Relaxed structures: InGaO3

The amount of P in InGaO3 was varied, by putting it in place of one Ga atom in cells of 30 and 20 atoms. In each cell the atoms and the lattice relaxed.

P substituting for Ga in InGaO3 (P63/mmc), 16.7% P, relaxed in r2SCAN (VASP):
{"group": "P-62m", "cell": {"a": 5.824, "c": 11.993}, "sites": [["Ga", "2c", "1/3", "2/3", 0], ["Ga", "3g", 0, 0.6677, 0.5], ["In", "6i", 0, 0.3335, 0.2507], ["O", "2e", 0, 0, 0.1496], ["O", "3f", 0, 0.275, 0], ["O", "3g", 0, 0.3349, 0.5], ["O", "4h", "1/3", "2/3", 0.1575], ["O", "6i", 0, 0.6697, 0.334], ["P", "1a", 0, 0, 0]]}

P substituting for Ga in InGaO3 (P63/mmc), 16.7% P, relaxed in PBEsol (VASP):
{"group": "P-62m", "cell": {"a": 5.824, "c": 11.984}, "sites": [["Ga", "2d", "1/3", "2/3", 0.5], ["Ga", "3f", 0, 0.3322, 0], ["In", "6i", 0, 0.6664, 0.2493], ["O", "2e", 0, 0, 0.3506], ["O", "3f", 0, 0.665, 0], ["O", "3g", 0, 0.7225, 0.5], ["O", "4h", "1/3", "2/3", 0.3426], ["O", "6i", 0, 0.3303, 0.1662], ["P", "1b", 0, 0, 0.5]]}

P substituting for Ga in InGaO3 (P63/mmc), 16.7% P, relaxed in optPBE-vdW (VASP):
{"group": "P-62m", "cell": {"a": 5.902, "c": 12.176}, "sites": [["Ga", "2d", "1/3", "2/3", 0.5], ["Ga", "3f", 0, 0.3324, 0], ["In", "6i", 0, 0.667, 0.2493], ["O", "2e", 0, 0, 0.3497], ["O", "3f", 0, 0.6654, 0], ["O", "3g", 0, 0.726, 0.5], ["O", "4h", "1/3", "2/3", 0.3431], ["O", "6i", 0, 0.3311, 0.1662], ["P", "1b", 0, 0, 0.5]]}

P substituting for Ga in InGaO3 (P63/mmc), 16.7% P, relaxed in HSE06 (VASP):
{"group": "P-62m", "cell": {"a": 5.816, "c": 11.978}, "sites": [["Ga", "2c", "1/3", "2/3", 0], ["Ga", "3g", 0, 0.3321, 0.5], ["In", "6i", 0, 0.6664, 0.2503], ["O", "2e", 0, 0, 0.1485], ["O", "3f", 0, 0.7255, 0], ["O", "3g", 0, 0.6649, 0.5], ["O", "4h", "1/3", "2/3", 0.1568], ["O", "6i", 0, 0.3299, 0.3331], ["P", "1a", 0, 0, 0]]}

P substituting for Ga in InGaO3 (P63/mmc), 25% P, relaxed in r2SCAN (VASP):
20
Lattice="3.3816 -0.0126 0 -1.7017 2.9222 0 0 0 24.0011" pbc="T T T"
O -0.046 1.964 1.009
P -0.11 2.001 3.018
O -1.419 2.757 3.018
O -0.046 1.964 5.027
In 3.353 0.002 6.087
O 1.661 0.979 7.103
O 3.346 0.006 9.046
Ga 1.656 0.982 9.059
O 1.665 0.977 11.004
In 3.358 -0.001 12.041
O -0.032 1.956 13.067
O 3.371 -0.008 15.018
Ga -0.022 1.951 15.018
O -0.032 1.956 16.97
In 3.358 -0.001 17.996
O 1.665 0.977 19.032
O 3.346 0.006 20.991
Ga 1.656 0.982 20.978
O 1.661 0.979 22.934
In 3.353 0.002 23.95

P substituting for Ga in InGaO3 (P63/mmc), 25% P, relaxed in PBEsol (VASP):
20
Lattice="3.3745 -0.0109 0 -1.6967 2.9169 0 0 0 23.9881" pbc="T T T"
O -0.042 1.959 1.036
P -0.094 1.99 3.016
O -1.435 2.764 3.016
O -0.042 1.959 4.997
In 3.35 0.001 6.069
O 1.661 0.976 7.078
O 3.341 0.006 9.022
Ga 1.655 0.98 9.043
O 1.661 0.976 10.989
In 3.35 0.001 12.029
O -0.033 1.954 13.057
O 3.358 -0.003 15.01
Ga -0.027 1.951 15.01
O -0.033 1.954 16.964
In 3.35 0.001 17.991
O 1.661 0.976 19.031
O 3.341 0.006 20.998
Ga 1.655 0.98 20.977
O 1.661 0.976 22.942
In 3.35 0.001 23.952

P substituting for Ga in InGaO3 (P63/mmc), 25% P, relaxed in optPBE-vdW (VASP):
20
Lattice="3.4218 -0.0111 0 -1.7205 2.9579 0 0 0 24.394" pbc="T T T"
O -0.043 1.987 1.022
P -0.11 2.026 3.067
O -1.436 2.791 3.067
O -0.043 1.987 5.112
In 3.396 0.002 6.192
O 1.684 0.991 7.224
O 3.387 0.007 9.198
Ga 1.677 0.994 9.212
O 1.684 0.99 11.187
In 3.397 0.001 12.239
O -0.033 1.981 13.283
O 3.406 -0.004 15.264
Ga -0.026 1.978 15.264
O -0.033 1.981 17.246
In 3.397 0.001 18.289
O 1.684 0.99 19.342
O 3.387 0.007 21.331
Ga 1.677 0.994 21.317
O 1.684 0.991 23.305
In 3.396 0.002 24.337

P substituting for Ga in InGaO3 (P63/mmc), 25% P, relaxed in HSE06 (VASP):
20
Lattice="3.3709 -0.0092 0 -1.6934 2.9147 0 0 0 23.9852" pbc="T T T"
O -0.042 1.959 1.005
P -0.096 1.99 3.016
O -1.395 2.74 3.016
O -0.042 1.959 5.027
In 3.344 0.004 6.081
O 1.657 0.978 7.1
O 3.337 0.008 9.049
Ga 1.652 0.981 9.054
O 1.657 0.978 11.002
In 3.344 0.004 12.032
O -0.033 1.954 13.058
O 3.351 0 15.008
Ga -0.029 1.951 15.008
O -0.033 1.954 16.959
In 3.344 0.004 17.985
O 1.657 0.978 19.015
O 3.337 0.008 20.968
Ga 1.652 0.981 20.963
O 1.657 0.978 22.917
In 3.344 0.004 23.936
